Relaxed structures: Pd

The amount of Ta in Pd was varied, by putting it in place of one Pd atom in cells of 54, 27 and 16 atoms. In each cell the atoms and the lattice relaxed.

Pd (Fm-3m), relaxed in r2SCAN+D3(BJ)-ATM:
{"group": "Fm-3m", "cell": {"a": 3.897}, "sites": [["Pd", "4a", 0, 0, 0]]}

Ta substituting for Pd in Pd (Fm-3m), 1.85% Ta, relaxed in r2SCAN:
{"group": "P4/mmm", "cell": {"a": 8.301, "c": 11.709}, "sites": [["Pd", "1d", 0.5, 0.5, 0.5], ["Pd", "2g", 0, 0, 0.3344], ["Pd", "2h", 0.5, 0.5, 0.1671], ["Pd", "4j", 0.3338, 0.3338, 0], ["Pd", "4k", 0.167, 0.167, 0.5], ["Pd", "4l", 0, 0.3292, 0], ["Pd", "4o", 0.1668, 0.5, 0.5], ["Pd", "8r", 0.1644, 0.1644, 0.1645], ["Pd", "8r", 0.3334, 0.3334, 0.3334], ["Pd", "8s", 0, 0.3334, 0.3328], ["Pd", "8t", 0.1667, 0.5, 0.1662], ["Ta", "1a", 0, 0, 0]]}

Ta substituting for Pd in Pd (Fm-3m), 1.85% Ta, relaxed in PBEsol:
{"group": "P4/mmm", "cell": {"a": 8.227, "c": 11.63}, "sites": [["Pd", "1d", 0.5, 0.5, 0.5], ["Pd", "2g", 0, 0, 0.3343], ["Pd", "2h", 0.5, 0.5, 0.1671], ["Pd", "4j", 0.3337, 0.3337, 0], ["Pd", "4k", 0.167, 0.167, 0.5], ["Pd", "4l", 0, 0.3298, 0], ["Pd", "4o", 0.1667, 0.5, 0.5], ["Pd", "8r", 0.1649, 0.1649, 0.1651], ["Pd", "8r", 0.3336, 0.3336, 0.3335], ["Pd", "8s", 0, 0.3334, 0.333], ["Pd", "8t", 0.1667, 0.5, 0.1664], ["Ta", "1a", 0, 0, 0]]}

Ta substituting for Pd in Pd (Fm-3m), 1.85% Ta, relaxed in r2SCAN+D3(BJ)-ATM:
{"group": "P4/mmm", "cell": {"a": 8.276, "c": 11.681}, "sites": [["Pd", "1d", 0.5, 0.5, 0.5], ["Pd", "2g", 0, 0, 0.3343], ["Pd", "2h", 0.5, 0.5, 0.1671], ["Pd", "4j", 0.3338, 0.3338, 0], ["Pd", "4k", 0.167, 0.167, 0.5], ["Pd", "4l", 0, 0.3293, 0], ["Pd", "4o", 0.1668, 0.5, 0.5], ["Pd", "8r", 0.1645, 0.1645, 0.1646], ["Pd", "8r", 0.3335, 0.3335, 0.3334], ["Pd", "8s", 0, 0.3334, 0.3328], ["Pd", "8t", 0.1667, 0.5, 0.1663], ["Ta", "1a", 0, 0, 0]]}

Ta substituting for Pd in Pd (Fm-3m), 1.85% Ta, relaxed in HSE06:
{"group": "P4/mmm", "cell": {"a": 8.322, "c": 11.649}, "sites": [["Pd", "1d", 0.5, 0.5, 0.5], ["Pd", "2g", 0, 0, 0.3351], ["Pd", "2h", 0.5, 0.5, 0.1671], ["Pd", "4j", 0.3338, 0.3338, 0], ["Pd", "4k", 0.1672, 0.1672, 0.5], ["Pd", "4l", 0, 0.329, 0], ["Pd", "4o", 0.1669, 0.5, 0.5], ["Pd", "8r", 0.1635, 0.1635, 0.1631], ["Pd", "8r", 0.3328, 0.3328, 0.3324], ["Pd", "8s", 0, 0.334, 0.331], ["Pd", "8t", 0.1678, 0.5, 0.1643], ["Ta", "1a", 0, 0, 0]]}

Ta substituting for Pd in Pd (Fm-3m), 3.7% Ta, relaxed in r2SCAN:
{"group": "Fm-3m", "cell": {"a": 11.732}, "sites": [["Pd", "24e", 0, 0, 0.3335], ["Pd", "32f", 0.1667, 0.1667, 0.3333], ["Pd", "48h", 0, 0.1646, 0.1646], ["Ta", "4a", 0, 0, 0]]}

Ta substituting for Pd in Pd (Fm-3m), 3.7% Ta, relaxed in PBEsol:
{"group": "Fm-3m", "cell": {"a": 11.64}, "sites": [["Pd", "24e", 0, 0, 0.3335], ["Pd", "32f", 0.1667, 0.1667, 0.3333], ["Pd", "48h", 0, 0.165, 0.165], ["Ta", "4a", 0, 0, 0]]}

Ta substituting for Pd in Pd (Fm-3m), 3.7% Ta, relaxed in r2SCAN+D3(BJ)-ATM:
{"group": "Fm-3m", "cell": {"a": 11.7}, "sites": [["Pd", "24e", 0, 0, 0.3335], ["Pd", "32f", 0.1667, 0.1667, 0.3333], ["Pd", "48h", 0, 0.1647, 0.1647], ["Ta", "4a", 0, 0, 0]]}

Ta substituting for Pd in Pd (Fm-3m), 3.7% Ta, relaxed in HSE06:
{"group": "Fm-3m", "cell": {"a": 11.731}, "sites": [["Pd", "24e", 0, 0, 0.3334], ["Pd", "32f", 0.1663, 0.1663, 0.3337], ["Pd", "48h", 0, 0.1641, 0.1641], ["Ta", "4a", 0, 0, 0]]}

Ta substituting for Pd in Pd (Fm-3m), 6.25% Ta, relaxed in r2SCAN:
{"group": "Im-3m", "cell": {"a": 7.828}, "sites": [["Pd", "6b", 0, 0, 0.5], ["Pd", "24h", 0, 0.2473, 0.2473], ["Ta", "2a", 0, 0, 0]]}

Ta substituting for Pd in Pd (Fm-3m), 6.25% Ta, relaxed in PBEsol:
{"group": "Im-3m", "cell": {"a": 7.768}, "sites": [["Pd", "6b", 0, 0, 0.5], ["Pd", "24h", 0, 0.2479, 0.2479], ["Ta", "2a", 0, 0, 0]]}

Ta substituting for Pd in Pd (Fm-3m), 6.25% Ta, relaxed in r2SCAN+D3(BJ)-ATM:
{"group": "Im-3m", "cell": {"a": 7.807}, "sites": [["Pd", "6b", 0, 0, 0.5], ["Pd", "24h", 0, 0.2474, 0.2474], ["Ta", "2a", 0, 0, 0]]}

Ta substituting for Pd in Pd (Fm-3m), 6.25% Ta, relaxed in HSE06:
{"group": "Im-3m", "cell": {"a": 7.828}, "sites": [["Pd", "6b", 0, 0, 0.5], ["Pd", "24h", 0, 0.2468, 0.2468], ["Ta", "2a", 0, 0, 0]]}

Ta substituting for Pd in Pd (Fm-3m), 6.25% Ta, relaxed in HSEsol:
{"group": "Im-3m", "cell": {"a": 7.744}, "sites": [["Pd", "6b", 0, 0, 0.5], ["Pd", "24h", 0, 0.2473, 0.2473], ["Ta", "2a", 0, 0, 0]]}
